Computed properties of La2Ti2O5S (P4/mmm)

The starting structure is that of LaTiO3 (Pm-3m), with 1/6 of the O replaced by S in one ordered arrangement.

How was it computed?
We optimised the atoms and lattice with plane-wave PBEsol in VASP, keeping the symmetry. For comparison we relaxed it with the machine-learned potential MACE-MPA-0.

Computing times, on virtual CPUs of a shared server
Method | k-points | One run
PBEsol (VASP) | 8×8×4 | 2.9 min on 2 CPUs
SCAN (VASP) | 8×8×4 | 9.8 min on 2 CPUs
MACE-MPA-0 | n/a | under 1 s on 1 CPU
One run is the wall time to compute the 10-atom cell from scratch, at fixed geometry with those k-points, plus any analysis of its bands, orbitals and charges, which differs between methods.

A machine-learned potential finds that this structure, once disturbed, distorts and gains at least 74 meV per atom. The density of states is a broadened average over interpolated bands, and can be 20% or more from the value at the Fermi level itself. The formation energy's elemental references include the S8 molecule.

Where are the atoms?
The crystal is tetragonal (P4/mmm). Its primitive cell in JSON:
{"lattice_angstrom": [[3.9454, 0.0, 0.0], [0.0, 3.9454, 0.0], [0.0, 0.0, 8.6319]], "species": ["O", "O", "O", "O", "O", "S", "Ti", "Ti", "La", "La"], "fractional": [[0.0, 0.5, 0.2161], [0.5, 0.0, 0.2161], [0.5, 0.5, 0.0], [0.0, 0.5, 0.7839], [0.5, 0.0, 0.7839], [0.5, 0.5, 0.5], [0.5, 0.5, 0.2198], [0.5, 0.5, 0.7802], [0.0, 0.0, 0.0], [0.0, 0.0, 0.5]]}

What does the calculation predict?
Property | Method and value
Formation energy (eV/atom) | PBEsol gives −3.013, MACE-MPA-0 gives −3.000
Volume per atom (Å³) | PBEsol gives 13.44, MACE-MPA-0 gives 13.95
Bulk modulus (GPa) | MACE-MPA-0 gives 142
Density of states at E_F (states/eV per atom) | PBEsol gives 0.37

It has no band gap in PBEsol, and the states at the Fermi level are mainly Ti d.

What is known of its stability?
At 0 K, MACE-MPA-0 finds it unstable, with imaginary vibration at the zone centre (down to 116i cm⁻¹).